Relaxed structures: Si2CGe

Hydrostatic pressure was applied to Si2CGe. The atoms and the lattice relaxed at each pressure.

Si2CGe (P3m1), at 4 GPa, relaxed in PBEsol (GPAW):
{"group": "P3m1", "cell": {"a": 2.989, "c": 21.455}, "sites": [["C", "1a", 0, 0, 0.3221], ["C", "1a", 0, 0, 0.7795], ["C", "1c", "2/3", "1/3", 0.4396], ["Ge", "1b", "1/3", "2/3", 0.135], ["Ge", "1b", "1/3", "2/3", 0.5852], ["Ge", "1c", "2/3", "1/3", 0.9222], ["Si", "1a", 0, 0, 0.2345], ["Si", "1a", 0, 0, 0.6882], ["Si", "1b", "1/3", "2/3", 0.0141], ["Si", "1b", "1/3", "2/3", 0.4702], ["Si", "1c", "2/3", "1/3", 0.3522], ["Si", "1c", "2/3", "1/3", 0.807]]}

Si2CGe (P3m1), at 8 GPa, relaxed in PBEsol (GPAW):
{"group": "P3m1", "cell": {"a": 2.96, "c": 21.232}, "sites": [["C", "1a", 0, 0, 0.3216], ["C", "1a", 0, 0, 0.779], ["C", "1c", "2/3", "1/3", 0.4399], ["Ge", "1b", "1/3", "2/3", 0.1346], ["Ge", "1b", "1/3", "2/3", 0.5859], ["Ge", "1c", "2/3", "1/3", 0.9222], ["Si", "1a", 0, 0, 0.2336], ["Si", "1a", 0, 0, 0.6878], ["Si", "1b", "1/3", "2/3", 0.0148], ["Si", "1b", "1/3", "2/3", 0.471], ["Si", "1c", "2/3", "1/3", 0.3522], ["Si", "1c", "2/3", "1/3", 0.8074]]}

Si2CGe (P3m1), at 16 GPa, relaxed in PBEsol (GPAW):
{"group": "P3m1", "cell": {"a": 2.909, "c": 20.886}, "sites": [["C", "1a", 0, 0, 0.3205], ["C", "1a", 0, 0, 0.7782], ["C", "1c", "2/3", "1/3", 0.4402], ["Ge", "1b", "1/3", "2/3", 0.1343], ["Ge", "1b", "1/3", "2/3", 0.5867], ["Ge", "1c", "2/3", "1/3", 0.9224], ["Si", "1a", 0, 0, 0.2322], ["Si", "1a", 0, 0, 0.6873], ["Si", "1b", "1/3", "2/3", 0.016], ["Si", "1b", "1/3", "2/3", 0.4721], ["Si", "1c", "2/3", "1/3", 0.352], ["Si", "1c", "2/3", "1/3", 0.8079]]}
